Computed properties of LiBaP (P4/nmm)

This crystal was derived from LiBaAs (P4/nmm) by replacing As by P.

Structure relaxed by HSE06 in the program VASP. Also run on that structure: the hybrid HSE03 (VASP). Relaxed separately: r2SCAN (VASP) and the machine-learned potential SevenNet-l3i5.

Computing times, on virtual CPUs of a shared AMD EPYC server
Method | k-points | One run
HSE06 (VASP) | 5×5×3 | 4.9 min on 6 CPUs
r2SCAN (VASP) | 6×6×4 | 2.7 min on 1 CPU
HSE03 (VASP) | 3×3×2 | 2.5 min on 1 CPU
SevenNet-l3i5 | n/a | under 1 s on 1 CPU
One run is the wall time to compute the 6-atom cell from scratch, at fixed geometry with those k-points, plus any analysis of its bands, orbitals and charges, which differs between methods. Semilocal runs correct the energies, forces and stresses of HSE06 (VASP) for a coarse k-mesh, and a single run's time leaves them out.

The formation energy's elemental references include orthorhombic P. HSE03 is the screened hybrid HSE with about the range that was first printed for it, which is shorter than HSE06's.

The crystal is tetragonal, P4/nmm (No. 129, origin choice 1), with a = 4.537 Å, c = 7.118 Å. Its sites are Li 2a (0, 0, 0); P 2c (0, 1/2, 0.202); Ba 2c (1/2, 0, 0.316).

At 0 K, PBEsol in the program VASP finds no imaginary vibration at the zone centre.

Property | Method and value
Band gap (eV) | HSE06 gives 0.86, r2SCAN gives 0.53, HSE03 gives 0.69
Formation energy (eV/atom) | HSE06 gives −1.045, r2SCAN gives −1.112, SevenNet-l3i5 gives −0.956
Volume per atom (Å³) | HSE06 gives 24.42, r2SCAN gives 24.58, SevenNet-l3i5 gives 24.91
Bulk modulus (GPa) | SevenNet-l3i5 gives 36
Harmonic-mean hole mass (m_e) | r2SCAN gives 0.29
Shear modulus (GPa) | SevenNet-l3i5 gives 23
Debye temperature from elasticity (K) | SevenNet-l3i5 gives 277
Highest TO phonon at Γ (cm⁻¹) | SevenNet-l3i5 gives 343

PBEsol in the program VASP disagrees on the band gap, giving 0.06 eV. vdW-DF3-opt1 typically makes a semiconductor's gap 1.2 eV too narrow. VdW-DF3-opt1 in the program Quantum ESPRESSO disagrees on the band gap, giving 0.10 eV.

A sample of this composition has been made, with a cell that fits P63/mmc (quoted by Materials Cloud (undated)).